Relaxed structures from a DFT study of Be on Zr's site in ZrO2 (Pca21)

They can include metastable forms and reference structures, such as a clean host or a free molecule. Learned potentials proposed many of the starting structures, and made any amorphous part.

A periodic cell (BeO64Zr31, charge -2), relaxed in r2SCAN:
96
Lattice="10.5722 0 0 5.2861 -10.1442 0 5.2861 0 -10.1948" pbc="T T T"
Zr 18.697 -6.301 -10.176
Zr 13.412 -6.236 -10.186
Zr 16.041 -3.9 -10.182
Zr 13.398 -1.158 -10.194
Be 11.069 -7.961 -10.079
O 11.929 -0.22 -8.95
O 14.606 -9.959 -8.939
O 19.798 -10.007 -8.882
O 17.299 -5.291 -8.902
O 12.02 -5.245 -8.911
O 9.374 -4.887 -8.898
O 14.663 -4.918 -8.904
O 6.744 -0.287 -8.845
O 11.293 -7.876 -8.498
O 16.566 -7.977 -8.371
O 13.941 -7.283 -8.377
O 5.988 -2.907 -8.355
O 11.288 -2.89 -8.367
O 13.947 -2.257 -8.39
O 8.656 -2.225 -8.358
O 8.621 -7.237 -8.313
Zr 13 -8.992 -7.706
Zr 18.358 -9.005 -7.702
Zr 10.386 -1.189 -7.684
Zr 5.113 -1.127 -7.723
Zr 15.706 -6.285 -7.637
Zr 10.403 -6.249 -7.627
Zr 7.755 -3.892 -7.647
Zr 13.059 -3.889 -7.634
O 14.425 -9.957 -6.408
O 9.157 -9.945 -6.352
O 14.415 -4.905 -6.353
O 6.482 -0.17 -6.36
O 11.805 -0.207 -6.411
O 6.483 -5.265 -6.348
O 11.767 -5.254 -6.345
O 9.124 -4.886 -6.342
O 12.481 -7.94 -5.864
O 7.222 -7.961 -5.828
O 9.867 -7.265 -5.81
O 15.143 -7.269 -5.806
O 7.216 -2.884 -5.816
O 12.504 -2.889 -5.808
O 4.572 -2.196 -5.836
O 9.875 -2.185 -5.833
Zr 10.725 -8.971 -5.085
Zr 16.032 -8.984 -5.14
Zr 8.081 -6.281 -5.08
Zr 13.371 -6.274 -5.087
Zr 5.436 -3.879 -5.097
Zr 10.723 -3.872 -5.069
Zr 8.1 -1.183 -5.116
Zr 13.388 -1.188 -5.108
O 14.645 -9.95 -3.867
O 11.987 -0.165 -3.88
O 9.344 -9.976 -3.81
O 6.722 -5.258 -3.804
O 12.007 -5.264 -3.809
O 9.366 -4.911 -3.807
O 14.654 -4.902 -3.805
O 6.716 -0.202 -3.824
O 5.987 -7.953 -3.293
O 11.28 -7.961 -3.278
O 5.987 -2.882 -3.273
O 3.347 -2.211 -3.284
O 8.65 -2.228 -3.334
O 8.63 -7.287 -3.25
O 13.92 -7.264 -3.239
O 11.278 -2.891 -3.247
Zr 10.409 -6.273 -2.551
Zr 7.697 -9.002 -2.51
Zr 13.069 -8.996 -2.546
Zr 5.137 -6.275 -2.525
Zr 7.773 -3.874 -2.549
Zr 13.049 -3.899 -2.528
Zr 5.111 -1.187 -2.544
Zr 10.415 -1.143 -2.504
O 14.31 -10.122 -1.395
O 1.369 -0.368 -1.381
O 9.164 -9.919 -1.265
O 11.79 -5.296 -1.263
O 6.509 -5.249 -1.261
O 3.864 -4.902 -1.259
O 9.15 -4.883 -1.266
O 6.458 -0.178 -1.282
O 12.523 -7.981 -0.706
O 7.161 -7.924 -0.695
O 9.859 -7.258 -0.722
O 1.966 -2.956 -0.673
O 7.208 -2.875 -0.74
O 4.561 -2.19 -0.732
O 9.875 -2.232 -0.722
O 4.644 -7.236 -0.639
Zr 10.717 -8.976 -0.015
Zr 5.451 -3.876 -0.001
Zr 2.747 -1.152 -0.02

A periodic cell (BeO64Zr31), relaxed in r2SCAN:
96
Lattice="10.5722 0 0 5.2861 -10.1442 0 5.2861 0 -10.1948" pbc="T T T"
Zr 13.367 -6.17 -10.163
Zr 15.993 -3.849 -10.191
Zr 18.49 -6.204 -10.083
Be 10.755 -8.957 -9.373
O 14.635 -9.938 -8.961
O 19.975 -9.846 -8.991
O 11.994 -0.151 -8.962
O 6.653 -0.037 -9.004
O 11.963 -5.252 -8.879
O 17.226 -5.204 -8.859
O 14.607 -4.852 -8.894
O 9.304 -4.828 -8.898
O 16.587 -7.881 -8.439
O 8.666 -7.228 -8.42
O 13.896 -7.237 -8.37
O 11.267 -2.867 -8.407
O 5.993 -2.825 -8.382
O 13.909 -2.134 -8.362
O 8.595 -2.124 -8.348
O 11.223 -7.986 -8.13
Zr 18.36 -8.952 -7.715
Zr 10.399 -1.166 -7.689
Zr 5.118 -1.124 -7.711
Zr 13.052 -8.942 -7.649
Zr 10.388 -6.207 -7.601
Zr 15.666 -6.24 -7.614
Zr 7.759 -3.824 -7.613
Zr 13.034 -3.846 -7.625
O 9.157 -9.929 -6.41
O 14.454 -9.949 -6.415
O 6.524 -0.199 -6.403
O 11.808 -0.179 -6.444
O 6.465 -5.232 -6.344
O 11.769 -5.238 -6.32
O 9.112 -4.888 -6.345
O 14.393 -4.874 -6.338
O 7.22 -7.934 -5.91
O 4.577 -2.175 -5.864
O 9.869 -2.195 -5.866
O 9.857 -7.236 -5.774
O 15.141 -7.25 -5.83
O 7.212 -2.88 -5.795
O 12.484 -2.866 -5.831
O 12.549 -7.977 -5.74
Zr 16.03 -8.974 -5.169
Zr 13.39 -1.179 -5.153
Zr 10.745 -8.955 -5.131
Zr 8.072 -6.281 -5.081
Zr 5.422 -3.856 -5.095
Zr 8.109 -1.171 -5.127
Zr 13.376 -6.255 -5.047
Zr 10.72 -3.859 -5.044
O 9.335 -9.969 -3.855
O 14.644 -9.946 -3.892
O 6.696 -0.211 -3.85
O 11.975 -0.185 -3.927
O 6.71 -5.259 -3.796
O 12.02 -5.261 -3.77
O 9.353 -4.907 -3.803
O 14.675 -4.901 -3.781
O 6.041 -7.954 -3.379
O 11.266 -7.959 -3.272
O 8.621 -7.289 -3.262
O 5.992 -2.881 -3.27
O 3.349 -2.228 -3.328
O 8.668 -2.232 -3.35
O 13.997 -7.281 -3.214
O 11.3 -2.9 -3.227
Zr 7.722 -9.058 -2.6
Zr 13.057 -8.987 -2.594
Zr 5.215 -6.283 -2.604
Zr 10.37 -6.282 -2.555
Zr 7.77 -3.853 -2.558
Zr 5.105 -1.181 -2.577
Zr 13.06 -3.894 -2.5
Zr 10.407 -1.128 -2.532
O 14.282 -10.12 -1.433
O 1.395 -0.392 -1.431
O 9.159 -9.928 -1.287
O 9.116 -4.862 -1.253
O 6.44 -0.169 -1.292
O 6.481 -5.263 -1.244
O 11.714 -5.277 -1.228
O 3.868 -5.189 -1.224
O 7.086 -7.89 -0.785
O 4.511 -2.256 -0.795
O 12.585 -7.938 -0.734
O 9.755 -7.278 -0.725
O 1.984 -2.98 -0.656
O 7.199 -2.865 -0.737
O 9.868 -2.189 -0.726
O 5.598 -7.928 -0.578
Zr 10.725 -8.954 -0.036
Zr 5.42 -3.885 0.001
Zr 2.751 -1.133 -0.042
Zr 8.091 -1.149 -0.041

A periodic cell (BeO64Zr31, charge +2), relaxed in r2SCAN:
96
Lattice="10.5722 0 0 5.2861 -10.1442 0 5.2861 0 -10.1948" pbc="T T T"
Zr 13.369 -6.186 -10.17
Zr 18.494 -6.223 -10.062
O 20.092 -9.945 -9.134
O 14.755 -10.006 -8.969
O 11.924 -5.34 -8.854
O 17.223 -5.207 -8.856
O 14.591 -4.89 -8.884
O 9.256 -4.811 -8.889
O 6.81 -0.132 -8.885
O 12.056 -0.147 -8.946
O 16.679 -7.83 -8.52
O 8.857 -7.3 -8.456
O 13.94 -7.336 -8.479
O 11.282 -2.914 -8.405
O 6.001 -2.817 -8.408
O 13.929 -2.157 -8.385
O 8.652 -2.147 -8.349
Zr 13.234 -9.095 -7.729
Zr 18.397 -8.94 -7.739
Zr 10.475 -1.226 -7.651
Zr 5.179 -1.076 -7.749
Zr 15.671 -6.258 -7.616
Zr 7.728 -3.801 -7.627
Zr 13.041 -3.847 -7.641
Zr 10.306 -6.088 -7.511
O 11.528 -7.902 -7.244
O 9.183 -9.905 -6.466
O 14.496 -9.983 -6.403
O 6.571 -0.195 -6.365
O 11.844 -0.171 -6.413
O 6.448 -5.236 -6.334
O 11.786 -5.218 -6.282
O 9.111 -4.854 -6.338
O 14.417 -4.846 -6.334
O 12.415 -7.856 -6.046
O 17.753 -7.902 -5.982
O 15.037 -7.309 -5.892
O 12.489 -2.847 -5.855
O 4.589 -2.135 -5.859
O 7.22 -2.882 -5.798
O 9.878 -2.186 -5.822
O 9.786 -7.179 -5.678
Zr 10.675 -8.972 -5.151
Zr 16.048 -8.968 -5.161
Zr 13.402 -1.183 -5.162
Zr 5.438 -3.812 -5.094
Zr 8.086 -1.176 -5.106
Zr 8.022 -6.276 -5.046
Zr 13.415 -6.12 -5.026
Zr 10.729 -3.843 -5.016
O 9.325 -9.941 -3.868
O 14.634 -9.938 -3.882
O 6.681 -0.159 -3.856
O 6.691 -5.231 -3.765
O 9.343 -4.885 -3.785
O 14.666 -4.881 -3.783
O 11.983 -0.198 -3.845
O 12.034 -5.225 -3.746
O 6.058 -7.907 -3.453
O 11.319 -7.901 -3.379
O 13.997 -7.287 -3.306
O 6 -2.846 -3.278
O 3.339 -2.218 -3.334
O 8.637 -2.184 -3.299
O 8.594 -7.288 -3.235
O 11.306 -2.885 -3.231
Zr 7.699 -9.01 -2.566
Zr 13.044 -8.961 -2.61
Zr 5.214 -6.287 -2.582
Zr 10.373 -6.274 -2.567
Zr 5.082 -1.185 -2.576
Zr 10.399 -1.161 -2.587
Zr 13.072 -3.88 -2.469
Zr 7.759 -3.845 -2.525
O 14.386 -9.975 -1.355
O 9.06 -9.985 -1.29
O 6.45 -0.164 -1.301
O 11.706 -5.266 -1.212
O 3.837 -5.2 -1.219
O 6.466 -5.241 -1.238
O 9.108 -4.877 -1.239
O 1.084 -0.154 -1.222
O 12.586 -7.92 -0.784
O 6.958 -7.816 -0.825
O 9.735 -7.331 -0.792
O 4.489 -2.298 -0.822
O 9.83 -2.21 -0.783
O 5.468 -7.84 -0.725
O 1.924 -2.915 -0.693
O 7.181 -2.879 -0.705
Be 15.662 -9.485 -0.377
Zr 10.753 -8.944 -0.046
Zr 5.403 -3.905 -0.001
Zr 10.676 -3.852 -0.002
Zr 2.739 -1.171 -0.002
Zr 8.103 -1.176 -0.029

A periodic cell (BeO64Zr31, charge +4), relaxed in r2SCAN:
96
Lattice="10.5722 0 0 5.2861 -10.1442 0 5.2861 0 -10.1948" pbc="T T T"
Zr 16.04 -8.996 -10.189
Zr 13.377 -6.265 -10.187
Zr 18.682 -6.27 -10.185
Be 10.971 -8.146 -10.079
Zr 13.255 -1.375 -10.135
O 20.437 -9.557 -9.905
O 14.649 -9.969 -8.894
O 11.971 -5.255 -8.903
O 17.265 -5.308 -8.918
O 9.338 -4.883 -8.883
O 14.593 -4.866 -8.914
O 6.665 -0.334 -8.869
O 12.118 -0.088 -8.896
O 11.276 -7.957 -8.48
O 11.333 -2.786 -8.462
O 16.513 -7.917 -8.375
O 8.639 -7.294 -8.368
O 13.898 -7.266 -8.355
O 8.608 -2.193 -8.358
O 5.964 -3.005 -8.342
O 13.969 -2.082 -8.339
Zr 13.019 -8.987 -7.674
Zr 10.41 -6.265 -7.638
Zr 15.665 -6.217 -7.637
Zr 7.76 -3.937 -7.637
Zr 13.033 -3.885 -7.643
Zr 5.232 -1.324 -7.558
Zr 10.398 -1.179 -7.601
Zr 18.227 -8.841 -7.518
O 9.169 -9.977 -6.605
O 11.787 -5.238 -6.38
O 14.417 -4.864 -6.359
O 6.519 -0.186 -6.352
O 14.393 -9.948 -6.289
O 6.506 -5.274 -6.349
O 9.148 -4.901 -6.346
O 11.739 -0.164 -6.334
O 12.443 -7.912 -5.899
O 9.807 -7.299 -5.853
O 7.18 -2.857 -5.852
O 12.469 -2.853 -5.859
O 15.119 -7.262 -5.806
O 4.578 -2.192 -5.779
O 9.838 -2.212 -5.83
O 7.138 -7.951 -5.749
Zr 10.712 -8.977 -5.15
Zr 8.09 -6.258 -5.07
Zr 13.36 -6.253 -5.111
Zr 5.438 -3.923 -5.072
Zr 10.727 -3.91 -5.098
Zr 8.079 -1.216 -5.05
Zr 13.358 -1.165 -5.148
Zr 15.938 -8.972 -5.023
O 9.312 -9.955 -3.901
O 6.699 -5.282 -3.807
O 11.99 -5.27 -3.82
O 9.345 -4.903 -3.811
O 14.636 -4.902 -3.8
O 6.671 -0.189 -3.831
O 11.972 -0.21 -3.834
O 14.614 -9.971 -3.609
O 11.298 -7.956 -3.313
O 13.933 -7.291 -3.275
O 6.019 -2.885 -3.28
O 11.293 -2.905 -3.269
O 3.354 -2.208 -3.321
O 8.656 -2.231 -3.261
O 5.994 -7.967 -3.237
O 8.644 -7.293 -3.245
Zr 12.967 -8.939 -2.576
Zr 7.77 -3.932 -2.562
Zr 13.073 -3.916 -2.556
Zr 5.105 -1.18 -2.594
Zr 7.713 -9.011 -2.502
Zr 5.128 -6.27 -2.519
Zr 10.407 -6.254 -2.534
Zr 10.497 -1.249 -2.504
O 9.228 -9.931 -1.288
O 6.515 -5.295 -1.265
O 11.807 -5.295 -1.272
O 3.862 -4.895 -1.26
O 9.166 -4.902 -1.269
O 1.385 -0.358 -1.337
O 6.572 -0.249 -1.276
O 14.514 -9.889 -0.844
O 12.526 -7.973 -0.76
O 4.552 -2.22 -0.777
O 7.118 -7.977 -0.664
O 9.86 -7.288 -0.706
O 7.189 -2.975 -0.728
O 1.92 -2.92 -0.712
O 9.812 -2.188 -0.71
O 4.648 -7.193 -0.611
Zr 5.407 -3.927 -0.012
Zr 10.74 -3.934 -0.008
Zr 2.813 -1.176 -0.038

A periodic cell (BeO64Zr31, charge -1, atomic moments summing to 0.9 μB), relaxed in r2SCAN:
96
Lattice="10.5722 0 0 5.2861 -10.1442 0 5.2861 0 -10.1948" pbc="T T T"
Zr 10.721 -3.861 -10.177
Zr 16.054 -3.893 -10.189
Zr 13.371 -6.15 -10.125
Be 9.982 -8.306 -9.4
O 14.615 -9.954 -8.956
O 19.91 -9.81 -8.999
O 11.964 -0.208 -8.953
O 17.312 -5.301 -8.889
O 12.018 -5.209 -8.85
O 9.369 -4.907 -8.897
O 14.667 -4.863 -8.884
O 6.763 -0.292 -8.855
O 8.745 -7.364 -8.465
O 16.571 -7.954 -8.391
O 11.228 -7.927 -8.387
O 13.916 -7.248 -8.359
O 5.991 -2.898 -8.357
O 11.306 -2.867 -8.368
O 8.672 -2.237 -8.385
O 13.94 -2.124 -8.37
Zr 12.986 -8.969 -7.716
Zr 18.308 -9.009 -7.684
Zr 10.371 -1.185 -7.684
Zr 5.155 -1.107 -7.745
Zr 15.7 -6.272 -7.626
Zr 10.451 -6.199 -7.593
Zr 7.756 -3.882 -7.642
Zr 13.083 -3.824 -7.61
O 14.414 -9.955 -6.418
O 9.156 -9.95 -6.411
O 6.482 -0.165 -6.363
O 11.792 -0.197 -6.423
O 6.479 -5.258 -6.337
O 11.786 -5.219 -6.322
O 9.127 -4.891 -6.349
O 14.417 -4.891 -6.34
O 7.219 -7.949 -5.876
O 4.592 -2.204 -5.86
O 12.497 -7.932 -5.845
O 9.863 -7.252 -5.834
O 15.152 -7.266 -5.812
O 7.225 -2.884 -5.817
O 12.506 -2.872 -5.808
O 9.873 -2.183 -5.847
Zr 16.021 -8.985 -5.142
Zr 10.735 -8.942 -5.112
Zr 8.078 -6.277 -5.079
Zr 13.394 -6.268 -5.068
Zr 5.439 -3.889 -5.077
Zr 10.725 -3.848 -5.051
Zr 8.099 -1.182 -5.114
Zr 13.415 -1.188 -5.143
O 9.362 -9.991 -3.854
O 14.652 -9.952 -3.874
O 11.988 -0.198 -3.917
O 6.738 -5.282 -3.768
O 12.015 -5.262 -3.796
O 9.371 -4.909 -3.809
O 14.68 -4.93 -3.78
O 6.719 -0.2 -3.827
O 6.025 -7.973 -3.293
O 11.29 -7.957 -3.298
O 8.683 -7.318 -3.332
O 6.007 -2.892 -3.269
O 3.37 -2.224 -3.314
O 8.668 -2.24 -3.337
O 13.941 -7.281 -3.238
O 11.291 -2.89 -3.237
Zr 7.767 -9.05 -2.607
Zr 13.07 -8.995 -2.551
Zr 10.41 -6.272 -2.576
Zr 5.133 -1.195 -2.566
Zr 5.14 -6.35 -2.459
Zr 7.778 -3.875 -2.548
Zr 13.068 -3.894 -2.532
Zr 10.435 -1.126 -2.504
O 14.316 -10.123 -1.412
O 1.399 -0.336 -1.398
O 9.203 -9.944 -1.303
O 11.773 -5.305 -1.258
O 3.864 -4.932 -1.252
O 9.147 -4.888 -1.26
O 6.477 -0.206 -1.282
O 6.488 -5.269 -1.206
O 7.495 -7.882 -0.837
O 4.566 -2.206 -0.757
O 12.46 -7.957 -0.741
O 9.797 -7.288 -0.729
O 1.979 -2.96 -0.679
O 7.226 -2.88 -0.726
O 9.894 -2.218 -0.707
O 4.599 -7.371 -0.586
Zr 10.738 -9.013 -0.025
Zr 13.392 -6.274 -0.021
Zr 8.125 -1.16 -0.038
Zr 2.755 -1.147 -0.041

A periodic cell (BeO64Zr31, charge +1, atomic moments summing to 0.9 μB), relaxed in r2SCAN:
96
Lattice="10.5722 0 0 5.2861 -10.1442 0 5.2861 0 -10.1948" pbc="T T T"
Zr 13.421 -6.113 -10.156
Zr 18.49 -6.2 -10.095
Be 10.755 -9.105 -9.264
O 14.636 -9.933 -8.95
O 19.969 -9.885 -8.954
O 6.655 -0.086 -8.962
O 12.002 -0.147 -8.953
O 11.955 -5.265 -8.889
O 17.22 -5.211 -8.872
O 14.599 -4.851 -8.913
O 9.301 -4.826 -8.913
O 16.587 -7.881 -8.433
O 8.67 -7.237 -8.443
O 13.887 -7.237 -8.379
O 11.256 -2.87 -8.419
O 5.979 -2.85 -8.37
O 13.901 -2.148 -8.363
O 8.592 -2.117 -8.343
O 11.204 -7.996 -8.179
Zr 18.355 -8.95 -7.696
Zr 5.107 -1.166 -7.672
Zr 10.404 -1.169 -7.681
Zr 13.067 -8.952 -7.647
Zr 10.374 -6.194 -7.61
Zr 15.67 -6.243 -7.61
Zr 7.761 -3.821 -7.628
Zr 13.016 -3.843 -7.627
O 9.147 -9.929 -6.389
O 14.453 -9.933 -6.4
O 6.473 -5.232 -6.359
O 9.117 -4.88 -6.358
O 14.393 -4.868 -6.362
O 6.521 -0.189 -6.392
O 11.796 -0.168 -6.43
O 11.758 -5.229 -6.33
O 7.206 -7.931 -5.877
O 9.864 -2.186 -5.859
O 12.528 -7.961 -5.781
O 9.847 -7.239 -5.798
O 15.145 -7.231 -5.806
O 7.21 -2.87 -5.808
O 12.477 -2.861 -5.837
O 4.568 -2.17 -5.848
Zr 10.743 -8.951 -5.131
Zr 16.016 -8.965 -5.144
Zr 8.079 -6.27 -5.092
Zr 13.348 -6.241 -5.076
Zr 5.431 -3.851 -5.122
Zr 8.104 -1.166 -5.121
Zr 13.374 -1.18 -5.149
Zr 10.714 -3.849 -5.043
O 14.635 -9.941 -3.873
O 11.976 -0.173 -3.921
O 9.33 -9.962 -3.847
O 12.006 -5.253 -3.777
O 6.694 -5.247 -3.826
O 9.347 -4.906 -3.808
O 14.643 -4.859 -3.817
O 6.692 -0.206 -3.84
O 6.012 -7.969 -3.264
O 11.265 -7.954 -3.279
O 8.6 -7.281 -3.252
O 5.985 -2.89 -3.27
O 3.338 -2.205 -3.314
O 8.665 -2.222 -3.336
O 13.981 -7.262 -3.238
O 11.296 -2.886 -3.224
Zr 5.179 -6.213 -2.682
Zr 7.759 -9.075 -2.632
Zr 13.061 -8.976 -2.587
Zr 10.374 -6.279 -2.559
Zr 7.77 -3.847 -2.567
Zr 5.111 -1.186 -2.57
Zr 13.046 -3.878 -2.512
Zr 10.411 -1.108 -2.513
O 14.327 -10.054 -1.386
O 1.402 -0.363 -1.416
O 9.167 -9.916 -1.283
O 6.499 -5.34 -1.251
O 9.139 -4.835 -1.26
O 6.459 -0.176 -1.283
O 11.722 -5.274 -1.238
O 3.887 -5.201 -1.242
O 4.517 -2.257 -0.791
O 12.58 -7.933 -0.74
O 9.74 -7.275 -0.726
O 7.208 -2.882 -0.74
O 9.875 -2.169 -0.721
O 7.083 -8.002 -0.622
O 1.99 -2.981 -0.649
O 5.713 -8.05 -0.419
Zr 10.734 -8.954 -0.03
Zr 5.431 -3.899 -0.013
Zr 10.722 -3.838 -0.007
Zr 2.761 -1.133 -0.039
Zr 8.103 -1.14 -0.039

A periodic cell (BeO64Zr31, charge +3, atomic moments summing to 0.8 μB), relaxed in r2SCAN:
96
Lattice="10.5722 0 0 5.2861 -10.1442 0 5.2861 0 -10.1948" pbc="T T T"
Zr 13.426 -6.116 -10.157
Zr 18.482 -6.22 -10.074
O 20.096 -9.987 -9.132
O 14.762 -10.006 -8.973
O 11.923 -5.33 -8.87
O 17.217 -5.202 -8.875
O 14.592 -4.874 -8.906
O 9.255 -4.812 -8.917
O 6.812 -0.13 -8.899
O 12.067 -0.137 -8.944
O 16.685 -7.822 -8.512
O 8.865 -7.314 -8.475
O 13.946 -7.328 -8.488
O 11.275 -2.906 -8.431
O 6.001 -2.817 -8.416
O 13.921 -2.154 -8.384
O 8.65 -2.136 -8.346
Zr 13.242 -9.093 -7.737
Zr 18.383 -8.933 -7.724
Zr 13.03 -3.829 -7.651
Zr 5.186 -1.085 -7.741
Zr 15.677 -6.252 -7.618
Zr 7.731 -3.8 -7.65
Zr 10.48 -1.219 -7.649
Zr 10.305 -6.085 -7.535
O 11.526 -7.9 -7.258
O 9.183 -9.896 -6.469
O 14.504 -9.962 -6.393
O 6.459 -5.233 -6.362
O 9.118 -4.845 -6.362
O 14.415 -4.837 -6.366
O 6.578 -0.192 -6.371
O 11.832 -0.152 -6.409
O 11.778 -5.207 -6.298
O 12.401 -7.844 -6.07
O 17.743 -7.903 -5.927
O 15.053 -7.28 -5.869
O 12.474 -2.838 -5.868
O 4.578 -2.12 -5.862
O 7.218 -2.878 -5.814
O 9.875 -2.173 -5.82
O 9.789 -7.178 -5.678
Zr 10.675 -8.976 -5.159
Zr 13.387 -1.175 -5.175
Zr 16.026 -8.953 -5.134
Zr 8.036 -6.257 -5.072
Zr 13.388 -6.104 -5.067
Zr 5.44 -3.797 -5.138
Zr 8.081 -1.168 -5.119
Zr 10.713 -3.844 -5.028
O 9.301 -9.926 -3.867
O 14.612 -9.94 -3.878
O 6.669 -0.163 -3.857
O 11.97 -0.197 -3.86
O 6.665 -5.224 -3.819
O 12.016 -5.224 -3.769
O 9.324 -4.896 -3.804
O 14.629 -4.833 -3.832
O 11.303 -7.909 -3.38
O 5.986 -7.954 -3.275
O 13.966 -7.266 -3.338
O 5.989 -2.865 -3.286
O 3.323 -2.188 -3.331
O 8.631 -2.192 -3.308
O 8.543 -7.278 -3.202
O 11.298 -2.893 -3.235
Zr 5.166 -6.198 -2.69
Zr 7.724 -9.052 -2.598
Zr 13.042 -8.957 -2.611
Zr 10.369 -6.275 -2.574
Zr 7.76 -3.851 -2.553
Zr 5.087 -1.197 -2.58
Zr 10.389 -1.165 -2.604
Zr 13.055 -3.868 -2.497
O 9.067 -9.979 -1.287
O 14.403 -9.974 -1.345
O 6.492 -5.341 -1.264
O 9.142 -4.845 -1.262
O 6.454 -0.174 -1.297
O 11.719 -5.27 -1.234
O 3.864 -5.227 -1.249
O 1.101 -0.2 -1.232
O 12.585 -7.922 -0.793
O 9.738 -7.317 -0.788
O 4.5 -2.306 -0.829
O 9.83 -2.192 -0.782
O 1.94 -2.933 -0.696
O 7.189 -2.927 -0.72
O 6.913 -7.933 -0.552
O 5.587 -7.987 -0.382
Be 15.668 -9.676 -0.326
Zr 10.759 -8.941 -0.043
Zr 5.414 -3.931 -0.027
Zr 10.696 -3.838 -0.023
Zr 2.756 -1.184 -0.004
Zr 8.08 -1.198 -0.033

A periodic cell (BeO64Zr31, charge +2), relaxed in r2SCAN:
96
Lattice="10.5722 0 0 5.2861 -10.1442 0 5.2861 0 -10.1948" pbc="T T T"
Zr 18.48 -6.217 -10.099
Zr 13.433 -6.111 -10.135
Be 10.912 -9.836 -9.984
O 11.151 -8.102 -9.986
O 20.121 -10.06 -9.107
O 14.7 -9.96 -8.941
O 11.97 -5.235 -8.882
O 17.238 -5.208 -8.875
O 14.625 -4.856 -8.9
O 9.303 -4.828 -8.914
O 6.752 -0.194 -8.906
O 12.063 -0.114 -8.913
O 11.357 -7.868 -8.565
O 16.64 -7.843 -8.468
O 8.743 -7.277 -8.492
O 13.97 -7.255 -8.368
O 5.986 -2.853 -8.387
O 11.277 -2.846 -8.438
O 13.91 -2.171 -8.356
O 8.645 -2.143 -8.361
Zr 13.132 -8.987 -7.678
Zr 18.378 -8.907 -7.678
Zr 5.125 -1.167 -7.661
Zr 15.681 -6.239 -7.601
Zr 10.355 -6.117 -7.616
Zr 7.743 -3.809 -7.634
Zr 13.029 -3.825 -7.613
Zr 10.45 -1.174 -7.648
O 9.146 -9.926 -6.434
O 14.453 -9.919 -6.391
O 6.479 -5.216 -6.353
O 9.115 -4.86 -6.369
O 14.384 -4.874 -6.355
O 6.514 -0.138 -6.389
O 11.793 -0.145 -6.362
O 11.73 -5.19 -6.33
O 12.428 -7.864 -6
O 7.181 -7.906 -5.895
O 9.807 -7.266 -5.914
O 9.847 -2.169 -5.855
O 15.131 -7.236 -5.786
O 7.18 -2.832 -5.841
O 12.462 -2.825 -5.832
O 4.542 -2.149 -5.82
Zr 10.716 -8.942 -5.136
Zr 16.01 -8.94 -5.095
Zr 8.07 -6.249 -5.111
Zr 13.32 -6.245 -5.1
Zr 5.419 -3.831 -5.12
Zr 8.085 -1.151 -5.122
Zr 13.359 -1.147 -5.116
Zr 10.709 -3.824 -5.037
O 14.622 -9.941 -3.874
O 9.313 -9.926 -3.845
O 6.685 -5.236 -3.835
O 11.996 -5.239 -3.79
O 9.337 -4.916 -3.823
O 14.613 -4.825 -3.828
O 6.679 -0.184 -3.843
O 11.974 -0.165 -3.791
O 11.279 -7.905 -3.37
O 8.653 -2.224 -3.355
O 8.585 -7.293 -3.286
O 13.957 -7.265 -3.287
O 5.98 -2.879 -3.277
O 3.315 -2.182 -3.289
O 5.98 -7.942 -3.205
O 11.285 -2.876 -3.227
Zr 5.147 -6.17 -2.708
Zr 13.036 -8.97 -2.585
Zr 10.376 -6.263 -2.568
Zr 7.763 -3.847 -2.566
Zr 5.087 -1.176 -2.583
Zr 7.724 -8.997 -2.541
Zr 13.037 -3.881 -2.526
Zr 10.365 -1.129 -2.53
O 14.265 -10.082 -1.408
O 9.079 -9.986 -1.282
O 6.482 -5.36 -1.256
O 9.133 -4.855 -1.272
O 6.404 -0.168 -1.266
O 11.716 -5.264 -1.243
O 3.871 -5.209 -1.247
O 1.123 -0.197 -1.166
O 12.552 -7.917 -0.781
O 9.729 -7.313 -0.787
O 4.522 -2.286 -0.806
O 9.838 -2.206 -0.755
O 1.958 -2.943 -0.687
O 7.203 -2.91 -0.748
O 7.212 -7.977 -0.454
Zr 10.733 -8.94 -0.014
Zr 5.448 -3.902 -0.022
Zr 10.7 -3.844 -0.014
Zr 2.81 -1.211 -0.009
Zr 8.082 -1.165 -0.02
